Relaxed structures: SrRu2O6

The amount of Si in SrRu2O6 was varied, by putting it in place of one O atom in cells of 27 and 9 atoms. In each cell the atoms and the lattice relaxed.

SrRu2O6 (P-31m), relaxed in GAM (VASP):
{"group": "P-31m", "cell": {"a": 5.328, "c": 5.187}, "sites": [["O", "6k", 0, 0.3841, 0.3005], ["Ru", "2d", "1/3", "2/3", 0.5], ["Sr", "1a", 0, 0, 0]]}

SrRu2O6 (P-31m), relaxed in HISS (our DFT code):
{"group": "P-31m", "cell": {"a": 5.204, "c": 5.109}, "sites": [["O", "6k", 0, 0.3906, 0.3012], ["Ru", "2d", "1/3", "2/3", 0.5], ["Sr", "1a", 0, 0, 0]]}

Si substituting for O in SrRu2O6 (P-31m), 5.56% Si, spin-polarized, relaxed in r2SCAN (our DFT code):
27
Lattice="5.4442 0 5.1002 -2.6827 4.4132 5.0746 -2.6827 -4.4132 5.0746" pbc="T T T"
Sr -0.011 -0.001 0.117
O -1.811 -2.72 3.544
O -1.811 2.717 3.544
O 0.957 -1.451 3.649
O 0.957 1.449 3.649
O 3.51 -0.001 3.77
Sr -0.305 -0.001 5.309
O 1.983 -0.001 6.413
O -1.16 -1.926 6.654
O -1.16 1.924 6.654
O -2.885 -0.001 6.767
Ru 2.61 -1.515 7.507
Ru 2.61 1.512 7.507
Ru -0.108 -3.134 7.721
Ru -0.108 3.132 7.721
Ru -2.753 -1.617 7.792
Ru -2.753 1.614 7.792
O 0.984 -1.645 8.507
O 0.984 1.642 8.507
O 3.22 -0.001 8.57
O -2.194 -0.001 9.299
Sr 0.973 -0.001 10.187
Si -1.911 -0.001 10.895
O -1.073 -1.327 11.408
O -1.073 1.324 11.408
O 1.642 -2.63 11.633
O 1.642 2.627 11.633

Si substituting for O in SrRu2O6 (P-31m), 5.56% Si, spin-polarized, relaxed in PBEsol (our DFT code) (doubtful):
27
Lattice="5.4089 0 5.0177 -2.6924 4.4099 5.0214 -2.6924 -4.4099 5.0214" pbc="T T T"
O -1.776 -2.75 3.521
O 0.913 -1.466 3.534
O 0.913 1.464 3.534
O -1.776 2.748 3.521
O 3.354 -0.001 3.756
Sr 5.3 -0.001 5.106
Sr -0.326 -0.001 5.165
O 1.957 -0.001 6.404
O -1.129 -1.832 6.611
O -2.933 -0.001 6.641
O -1.129 1.829 6.611
Ru 2.564 -1.524 7.422
Ru 2.564 1.521 7.422
Ru -0.139 -3.114 7.599
Ru -0.139 3.111 7.599
Ru -2.782 -1.568 7.701
Ru -2.782 1.566 7.701
O 1.034 -1.835 8.497
O 3.12 -0.001 8.495
O 1.034 1.832 8.497
O -2.074 -0.001 9.115
Sr 0.889 -0.001 9.974
Si -1.953 -0.001 10.755
O -1.101 -1.333 11.261
O -1.101 1.33 11.261
O 1.579 -2.624 11.507
O 1.579 2.621 11.507

Si substituting for O in SrRu2O6 (P-31m), 5.56% Si, spin-polarized, relaxed in GAM (VASP) (doubtful):
27
Lattice="5.578 0 5.2385 -2.6777 4.503 5.1364 -2.6777 -4.503 5.1364" pbc="T T T"
O -1.752 -2.8 3.634
O 0.937 -1.496 3.615
O 0.937 1.493 3.615
O -1.752 2.797 3.634
O 3.406 -0.001 3.837
Sr -0.216 -0.001 5.31
Sr 5.343 -0.001 5.255
O 2.149 -0.001 6.607
O -0.994 -1.815 6.846
O -2.897 -0.001 6.837
O -0.994 1.812 6.846
Ru 2.721 -1.532 7.687
Ru 2.721 1.53 7.687
Ru -0.069 -3.165 7.811
Ru -0.069 3.162 7.811
Ru -2.76 -1.59 7.911
Ru -2.76 1.587 7.911
O 1.204 -1.908 8.742
O 1.204 1.905 8.742
O 3.259 -0.001 8.828
O -2.083 -0.001 9.452
Sr 1.107 -0.001 10.295
Si -1.801 -0.001 11.04
O -0.994 -1.336 11.526
O -0.994 1.333 11.526
O 1.777 -2.655 11.897
O 1.777 2.652 11.897

Si substituting for O in SrRu2O6 (P-31m), 16.7% Si, relaxed in r2SCAN (our DFT code):
9
Lattice="0.2384 0 4.3657 5.6115 0 0.2677 -2.8058 4.8006 -0.1339" pbc="T T T"
Si 2.506 0 0.901
O -0.775 1.46 1.37
O 2.03 3.34 1.504
Ru 0.03 2.992 2.195
Ru 2.835 1.808 2.329
O 1.322 2.073 3.42
O 4.128 2.728 3.553
O 3.155 0 3.687
Sr 5.6 0 3.806

Si substituting for O in SrRu2O6 (P-31m), 16.7% Si, relaxed in PBEsol (our DFT code):
9
Lattice="0.2619 0 4.3223 5.5657 0 0.2978 -2.7828 4.7708 -0.1489" pbc="T T T"
Si 2.454 0 0.896
O -0.753 1.453 1.355
O 2.03 3.318 1.504
Ru 0.054 2.984 2.18
Ru 2.836 1.786 2.329
O 1.334 2.056 3.42
O 3.144 0 3.619
O 4.117 2.715 3.569
Sr 5.574 0 3.781

Si substituting for O in SrRu2O6 (P-31m), 16.7% Si, relaxed in GAM (VASP):
9
Lattice="0.2297 0 4.5024 5.804 0 0.2545 -2.902 4.8922 -0.1273" pbc="T T T"
Si 2.636 0 0.947
O 2.064 3.372 1.55
O 4.966 1.52 1.678
Ru 0.02 3.057 2.256
Ru 2.922 1.835 2.383
O 1.347 1.999 3.411
O 4.249 2.893 3.539
O 3.311 0 3.907
Sr 5.752 0 3.986

Si substituting for O in SrRu2O6 (P-31m), 16.7% Si, relaxed in HSE06 (our DFT code):
9
Lattice="0.1212 0 4.3693 5.592 0 0.1185 -2.796 4.7796 -0.0592" pbc="T T T"
Si 2.586 0 0.832
O 4.72 1.42 1.523
O 1.924 3.359 1.464
Ru -0.057 2.954 2.201
Ru 2.739 1.826 2.26
O 1.237 2.083 3.369
O 4.033 2.696 3.428
O 3.081 0 3.624
Sr 5.508 0 3.677
